Relaxed structures: TiMoN2

Films of TiMoN2 with (11-20) faces were cut to different thicknesses. Each has the bulk's composition, and bare surfaces. The in-plane lattice was held at the bulk's, and all atoms relaxed.

The (11-20) surface of TiMoN2 (P-6m2), 4.3 Å film, relaxed in PBE (VASP):
12
Lattice="5.4134 0 0 0 5.0142 0 0 0 15.8949" pbc="T T F"
N 1.335 2.531 6.542
N 4.078 2.531 6.542
Ti 2.707 3.894 6.603
Mo 0 1.086 6.747
Ti 2.707 1.594 7.947
Mo 0 3.531 7.947
N 1.456 4.946 7.947
N 3.958 4.946 7.947
Mo 0 1.086 9.148
Ti 2.707 3.894 9.292
N 1.335 2.531 9.353
N 4.078 2.531 9.353

The (11-20) surface of TiMoN2 (P-6m2), 5.8 Å film, relaxed in PBE (VASP):
16
Lattice="5.4134 0 0 0 5.0142 0 0 0 17.3424" pbc="T T F"
N 1.337 2.53 6.512
N 4.076 2.53 6.512
Ti 2.707 3.905 6.597
Mo 0 1.073 6.675
Ti 2.707 1.593 7.894
Mo 0 3.44 7.918
N 1.373 4.999 7.922
N 4.04 4.999 7.922
Mo 0 0.933 9.424
N 1.373 2.492 9.42
N 4.04 2.492 9.42
Ti 2.707 4.1 9.448
Ti 2.707 1.398 10.745
Mo 0 3.58 10.667
N 1.337 0.023 10.83
N 4.076 0.023 10.83

The (11-20) surface of TiMoN2 (P-6m2), 7.2 Å film, relaxed in PBE (VASP):
20
Lattice="5.4134 0 0 0 5.0142 0 0 0 18.7898" pbc="T T F"
N 1.327 2.541 6.497
N 4.086 2.541 6.497
Ti 2.707 3.909 6.591
Mo 0 1.062 6.652
Ti 2.707 1.632 7.888
Mo 0 3.437 7.915
N 1.352 5.011 7.938
N 4.061 5.011 7.938
Mo 0 0.812 9.395
N 1.347 2.488 9.395
N 4.067 2.488 9.395
Ti 2.707 4.094 9.395
Ti 2.707 1.632 10.902
Mo 0 3.437 10.875
N 1.352 5.011 10.852
N 4.061 5.011 10.852
Mo 0 1.062 12.137
Ti 2.707 3.909 12.199
N 1.327 2.541 12.293
N 4.086 2.541 12.293

The (11-20) surface of TiMoN2 (P-6m2), 8.7 Å film, relaxed in PBE (VASP):
24
Lattice="5.4134 0 0 0 5.0142 0 0 0 20.2373" pbc="T T F"
N 1.332 2.543 6.49
N 4.082 2.543 6.49
Ti 2.707 3.918 6.587
Mo 0 1.062 6.672
N 1.35 0 7.944
N 4.063 0 7.944
Ti 2.707 1.642 7.863
Mo 0 3.442 7.905
Mo 0 0.823 9.422
N 1.348 2.481 9.405
N 4.066 2.481 9.405
Ti 2.707 4.137 9.385
Mo 0 3.33 10.816
N 1.348 4.988 10.832
N 4.066 4.988 10.832
Ti 2.707 1.63 10.853
Mo 0 0.934 12.333
N 1.35 2.507 12.294
N 4.063 2.507 12.294
Ti 2.707 4.149 12.374
Ti 2.707 1.41 13.65
Mo 0 3.569 13.566
N 1.332 0.036 13.747
N 4.082 0.036 13.747
